Relaxed structures: La4Au3Ga

Superlattices of La4Au3Ga and Ce4Au3Ga were built with (010) interfaces. Each has n planes of La and then n of Ce, and n was varied. Indices refer to the conventional cell of the ordered crystal (Pmm2). Each stands free: its atoms and lattice relaxed, so the two kinds of layer share one in-plane lattice. The two pure crystals are given unstrained, in the same structure.

La4Au3Ga (Pmm2), relaxed in PBEsol:
{"group": "Pmm2", "cell": {"a": 3.995, "b": 4.669, "c": 11.416}, "sites": [["Au", "1a", 0, 0, 0.7205], ["Au", "1b", 0, 0.5, 0.555], ["Au", "1c", 0.5, 0, 0.2188], ["Ga", "1d", 0.5, 0.5, 0.061], ["La", "1a", 0, 0, 0.9977], ["La", "1b", 0, 0.5, 0.2772], ["La", "1c", 0.5, 0, 0.503], ["La", "1d", 0.5, 0.5, 0.7804]]}

La4Au3Ga (Pmm2), relaxed in HSE06:
{"group": "Pmm2", "cell": {"a": 4.017, "b": 4.783, "c": 11.663}, "sites": [["Au", "1a", 0, 0, 0.721], ["Au", "1b", 0, 0.5, 0.557], ["Au", "1c", 0.5, 0, 0.2171], ["Ga", "1d", 0.5, 0.5, 0.0608], ["La", "1a", 0, 0, 0.0007], ["La", "1b", 0, 0.5, 0.2763], ["La", "1c", 0.5, 0, 0.5047], ["La", "1d", 0.5, 0.5, 0.7762]]}
